Relaxed structures: SrPdZnGe2

Films of SrPdZnGe2 with (100) faces were cut to different thicknesses. Each has the bulk's composition, and bare surfaces. The in-plane lattice was held at the bulk's, and all atoms relaxed.

SrPdZnGe2 (I-4m2), relaxed in r2SCAN:
{"group": "I-4m2", "cell": {"a": 4.31, "c": 10.64}, "sites": [["Ge", "4e", 0, 0, 0.3795], ["Pd", "2c", 0, 0.5, 0.25], ["Sr", "2a", 0, 0, 0], ["Zn", "2d", 0, 0.5, 0.75]]}

SrPdZnGe2 (I-4m2), relaxed in PBEsol:
{"group": "I-4m2", "cell": {"a": 4.272, "c": 10.57}, "sites": [["Ge", "4e", 0, 0, 0.3795], ["Pd", "2c", 0, 0.5, 0.25], ["Sr", "2a", 0, 0, 0], ["Zn", "2d", 0, 0.5, 0.75]]}

SrPdZnGe2 (I-4m2), relaxed in r2SCAN+SOC:
{"group": "I-4m2", "cell": {"a": 4.309, "c": 10.639}, "sites": [["Ge", "4e", 0, 0, 0.3795], ["Pd", "2c", 0, 0.5, 0.25], ["Sr", "2a", 0, 0, 0], ["Zn", "2d", 0, 0.5, 0.75]]}

The (100) surface of SrPdZnGe2 (I-4m2), 4.3 Å film, relaxed in r2SCAN:
10
Lattice="4.31 0 0 0 10.6395 0 0 0 15.1357" pbc="T T F"
Ge 2.155 9.714 5.915
Zn 0 8.41 6.069
Sr 2.155 4.738 6.513
Ge 2.155 1.345 7.008
Pd 2.155 7.711 7.473
Pd 0 2.392 7.663
Ge 0 6.665 8.128
Sr 0 10.058 8.623
Zn 2.155 3.091 9.067
Ge 0 4.394 9.22

The (100) surface of SrPdZnGe2 (I-4m2), 4.3 Å film, relaxed in PBEsol:
10
Lattice="4.2716 0 0 0 10.5702 0 0 0 15.1357" pbc="T T F"
Ge 2.136 9.626 5.91
Zn 0 8.313 6.093
Sr 2.136 4.742 6.544
Ge 2.136 1.349 6.955
Pd 2.136 7.681 7.524
Pd 0 2.396 7.612
Ge 0 6.634 8.181
Sr 0 10.027 8.591
Zn 2.136 3.028 9.042
Ge 0 4.341 9.226

The (100) surface of SrPdZnGe2 (I-4m2), 4.3 Å film, relaxed in r2SCAN+SOC:
10
Lattice="4.3093 0 0 0 10.6394 0 0 0 15.1357" pbc="T T F"
Ge 2.155 9.717 5.915
Zn 0 8.414 6.065
Sr 2.155 4.734 6.512
Ge 2.155 1.344 7.015
Pd 2.155 7.71 7.466
Pd 0 2.39 7.67
Ge 0 6.663 8.121
Sr 0 10.053 8.624
Zn 2.155 3.094 9.071
Ge 0 4.398 9.221

The (100) surface of SrPdZnGe2 (I-4m2), 6.4 Å film, relaxed in r2SCAN:
15
Lattice="4.31 0 0 0 10.6395 0 0 0 17.2715" pbc="T T F"
Ge 2.155 1.251 6.271
Ge 2.155 9.375 6.343
Sr 2.155 5.245 6.512
Zn 0 8.214 6.537
Pd 0 2.461 6.78
Zn 2.155 2.6 8.636
Ge 0 4.098 8.636
Ge 0 6.713 8.636
Pd 2.155 7.982 8.636
Sr 0 10.634 8.636
Pd 0 2.461 10.492
Zn 0 8.214 10.734
Sr 2.155 5.245 10.759
Ge 2.155 9.375 10.929
Ge 2.155 1.251 11

The (100) surface of SrPdZnGe2 (I-4m2), 6.4 Å film, relaxed in PBEsol:
15
Lattice="4.2716 0 0 0 10.5702 0 0 0 17.2715" pbc="T T F"
Ge 2.136 1.278 6.254
Ge 2.136 9.311 6.357
Sr 2.136 5.193 6.517
Zn 0 8.119 6.575
Pd 0 2.468 6.767
Sr 0 0.012 8.636
Zn 2.136 2.566 8.636
Ge 0 4.063 8.636
Ge 0 6.65 8.636
Pd 2.136 7.96 8.636
Pd 0 2.468 10.505
Zn 0 8.119 10.696
Sr 2.136 5.193 10.754
Ge 2.136 9.311 10.915
Ge 2.136 1.278 11.018

The (100) surface of SrPdZnGe2 (I-4m2), 6.4 Å film, relaxed in r2SCAN+SOC:
15
Lattice="4.3093 0 0 0 10.6394 0 0 0 17.2715" pbc="T T F"
Ge 2.155 1.25 6.272
Ge 2.155 9.374 6.342
Sr 2.155 5.245 6.512
Zn 0 8.213 6.539
Pd 0 2.46 6.781
Zn 2.155 2.601 8.636
Ge 0 4.099 8.636
Ge 0 6.713 8.636
Pd 2.155 7.983 8.636
Sr 0 10.634 8.636
Pd 0 2.46 10.491
Zn 0 8.213 10.733
Sr 2.155 5.245 10.76
Ge 2.155 9.374 10.93
Ge 2.155 1.25 11

The (100) surface of SrPdZnGe2 (I-4m2), 8.5 Å film, relaxed in r2SCAN:
20
Lattice="4.31 0 0 0 10.6395 0 0 0 19.4072" pbc="T T F"
Ge 2.155 1.408 6.254
Ge 2.155 9.537 6.258
Sr 2.155 4.968 6.541
Zn 0 8.36 6.607
Pd 0 2.511 6.817
Pd 2.155 7.933 8.29
Ge 0 6.567 8.505
Sr 0 0.068 8.676
Zn 2.155 2.567 8.674
Ge 0 3.959 8.841
Ge 2.155 9.278 10.566
Sr 2.155 5.388 10.731
Zn 0 7.887 10.733
Ge 2.155 1.247 10.903
Pd 0 2.613 11.117
Pd 2.155 7.831 12.59
Zn 2.155 3.04 12.8
Sr 0 10.288 12.866
Ge 0 4.217 13.149
Ge 0 6.728 13.153

The (100) surface of SrPdZnGe2 (I-4m2), 8.5 Å film, relaxed in PBEsol:
20
Lattice="4.2716 0 0 0 10.5702 0 0 0 19.4072" pbc="T T F"
Ge 2.136 1.41 6.252
Ge 2.136 9.468 6.286
Sr 2.136 4.947 6.568
Zn 0 8.277 6.627
Pd 0 2.511 6.829
Pd 2.136 7.885 8.323
Ge 0 6.526 8.526
Sr 0 0.061 8.671
Zn 2.136 2.547 8.665
Ge 0 3.934 8.856
Ge 2.136 9.219 10.551
Sr 2.136 5.346 10.737
Zn 0 7.832 10.743
Ge 2.136 1.241 10.881
Pd 0 2.6 11.085
Pd 2.136 7.796 12.578
Zn 2.136 2.991 12.781
Sr 0 10.232 12.839
Ge 0 4.183 13.121
Ge 0 6.695 13.155

The (100) surface of SrPdZnGe2 (I-4m2), 8.5 Å film, relaxed in r2SCAN+SOC:
20
Lattice="4.3093 0 0 0 10.6394 0 0 0 19.4072" pbc="T T F"
Ge 2.155 1.409 6.253
Ge 2.155 9.538 6.256
Sr 2.155 4.967 6.541
Zn 0 8.361 6.609
Pd 0 2.51 6.818
Pd 2.155 7.932 8.287
Ge 0 6.566 8.506
Sr 0 0.068 8.676
Zn 2.155 2.567 8.672
Ge 0 3.957 8.842
Ge 2.155 9.277 10.565
Sr 2.155 5.388 10.731
Zn 0 7.887 10.735
Ge 2.155 1.247 10.901
Pd 0 2.613 11.12
Pd 2.155 7.83 12.59
Zn 2.155 3.042 12.798
Sr 0 10.287 12.866
Ge 0 4.218 13.151
Ge 0 6.729 13.154
